Ba3YZn4 (P4/mmm)

Ba3YZn4 was modelled from Ba3LaAu4 (P4/mmm) by replacing Au by Zn, then replacing La by Y.

The geometry is from PBEsol (VASP, 520 eV cutoff) under symmetry constraints. Values from the machine-learned potential SevenNet-0 and r2SCAN (VASP) follow a separate relaxation.

Computing times, on virtual CPUs of a shared Intel Xeon server
Method | k-points | One run
PBEsol (VASP) | 10×10×3 | 91 s on 12 CPUs
r2SCAN (VASP) | 10×10×3 | 3.1 min on 16 CPUs
mBEEF (VASP) | 10×10×3 | 8.4 min on 4 CPUs
SevenNet-0 | n/a | under 1 s on 1 CPU
One run is the wall time to compute the 8-atom cell from scratch, at fixed geometry with those k-points, plus any analysis of its bands, orbitals and charges, which differs between methods.

The density of states is a broadened average over interpolated bands, and can be 20% or more from the value at the Fermi level itself.

Tetragonal, P4/mmm (No. 123), with a = 3.834 Å, c = 15.612 Å
Ba 1a (0, 0, 0), 2g (0, 0, 0.2651)
Y 1b (0, 0, 1/2)
Zn 2h (1/2, 1/2, 0.1302), 2h (1/2, 1/2, 0.4093)

At 0 K, SevenNet-0 finds no imaginary vibration in a supercell of 32 atoms.

Method | Formation energy (eV/atom) | Volume per atom (Å³) | Bulk modulus (GPa) | Density of states at E_F (states/eV per atom)
PBEsol | −0.167 | 28.69 | n/a | 0.78
SevenNet-0 | −0.220 | 31.02 | 25 | n/a
r2SCAN | −0.194 | 30.36 | n/a | 0.75

It has no band gap in PBEsol.